Relaxed structures: Ta2Nb2CN3

In Ta2Nb2CN3, every Nb atom was replaced by V or Hf. Each began in the structure of Ta2Nb2CN3, and the atoms and the lattice relaxed within its symmetry.

Ta2Hf2CN3 (P-6m2), held on the lattice of Ta2Nb2CN3, relaxed in PBE (VASP):
{"group": "P-6m2", "cell": {"a": 3.099, "c": 10.674}, "sites": [["C", "1e", "2/3", "1/3", 0], ["Hf", "2i", "2/3", "1/3", 0.3654], ["N", "1d", "1/3", "2/3", 0.5], ["N", "2g", 0, 0, 0.249], ["Ta", "2h", "1/3", "2/3", 0.1304]]}
